NbAu3Zn2 (P4/mmm)

NbAu3Zn2 was derived from NbPd3Zn2 (P4/mmm) by replacing Pd by Au.

How was it computed?
We optimised the atoms and lattice with plane-wave r2SCAN in VASP, keeping the symmetry. For comparison we relaxed it with PBEsol (VASP), the machine-learned potential PET-OMat-S and BEEF-vdW (VASP).

Computing times, on virtual CPUs of a shared Intel Xeon server
Method | k-points | One run
r2SCAN (VASP) | 14×14×4 | not given
r2SCAN (GPAW) | 14×14×4 | 2.8 min on 8 CPUs
PBEsol (VASP) | 14×14×4 | not given
BEEF-vdW (VASP) | 14×14×4 | not given
LAK (VASP) | 14×14×4 | not given
PET-OMat-S | n/a | under 1 s on 1 CPU
One run is the wall time to compute the 6-atom cell from scratch, at fixed geometry with those k-points, plus any analysis of its bands, orbitals and charges, which differs between methods.

BEEF-vdW is a GGA with nonlocal correlation for dispersion forces, fitted with surface chemistry in mind. The density of states is a broadened average over interpolated bands, and can be 20% or more from the value at the Fermi level itself.

What does the calculation predict?
Method | Formation energy (eV/atom) | Volume per atom (Å³) | Bulk modulus (GPa) | Density of states at E_F (states/eV per atom)
r2SCAN | −0.206 | 16.28 | n/a | 0.39
PBEsol | −0.215 | 15.91 | n/a | 0.41
PET-OMat-S | −0.202 | 16.72 | 127 | n/a
BEEF-vdW | −0.145 | 17.15 | n/a | 0.43

It has no band gap in r2SCAN, and the states at the Fermi level are mainly Nb d and Au d.

What is known of its stability?
At 0 K, PET-OMat-S finds no imaginary vibration in a supercell of 24 atoms.

Where are the atoms?
data_NbAu3Zn2
_symmetry_space_group_name_H-M 'P4/mmm'
_symmetry_Int_Tables_number 123
_cell_length_a 2.969
_cell_length_b 2.969
_cell_length_c 11.081
_cell_angle_alpha 90
_cell_angle_beta 90
_cell_angle_gamma 90
loop_
_atom_site_label
_atom_site_fract_x
_atom_site_fract_y
_atom_site_fract_z
Zn1 0 0 0.3381
Nb1 0 0 0
Au1 0.5 0.5 0.5
Au2 0.5 0.5 0.1783